Crystal record: Ca4BiS2Br (I4/mmm)

Ca4BiS2Br was modelled from Ca4BiTe2Br (I4/mmm) by replacing Te by S.

How was it computed?
The geometry is from r2SCAN (our DFT code, 500 eV cutoff) under symmetry constraints. Single-point runs followed with the hybrid HSE06 (our DFT code). Values from PBEsol (our DFT code) and the machine-learned potential MACE-MPA-0 follow a separate relaxation.

Computing times, on virtual CPUs of a shared AMD EPYC server
Method | k-points | One run
r2SCAN (our DFT code) | 5×5×5 | 54 s on 1 CPU
PBEsol (our DFT code) | 5×5×5 | 23 s on 1 CPU
revM06 (VASP) | 3×3×3 | not given
HSE06 (our DFT code) | 3×3×3 | 51 s on 1 CPU
MACE-MPA-0 | n/a | under 1 s on 1 CPU
One run is the wall time to compute the 8-atom cell from scratch, at fixed geometry with those k-points, plus any analysis of its bands, orbitals and charges, which differs between methods.

Spin-orbit coupling is left out of the properties listed below, though the crystal holds Bi. The formation energy's elemental references include the Br2 molecule and the S8 molecule.

Where are the atoms?
The crystal is tetragonal, I4/mmm (No. 139), with a = 6.014 Å, c = 12.090 Å. Its sites are Ca 4c (0, 1/2, 0), 4e (0, 0, 0.2481); Br 2b (0, 0, 1/2); S 4d (0, 1/2, 1/4); Bi 2a (0, 0, 0).

What does the calculation predict?
Property | r2SCAN | HSE06 | PBEsol | MACE-MPA-0
Band gap (eV) | 1.47 | 1.89 | 0.97 | n/a
Formation energy (eV/atom) | −1.916 | n/a | −1.698 | −1.655
Volume per atom (Å³) | 27.33 | n/a | 26.37 | 27.74
Mean static permittivity | 18.7 | n/a | n/a | n/a
Bulk modulus (GPa) | n/a | n/a | 44 | 42
Harmonic-mean hole mass (m_e) | 0.43 | n/a | 0.34 | n/a

In r2SCAN the gap is nearly direct; the valence edge is mainly Bi p; the conduction edge is mainly Ca d. revM06 typically makes a semiconductor's gap 1.3 eV too wide. The hybrid revM06 in the program VASP disagrees on the band gap, giving 3.35 eV.

What is known of its stability?
At 0 K, r2SCAN finds no imaginary vibration at the zone centre.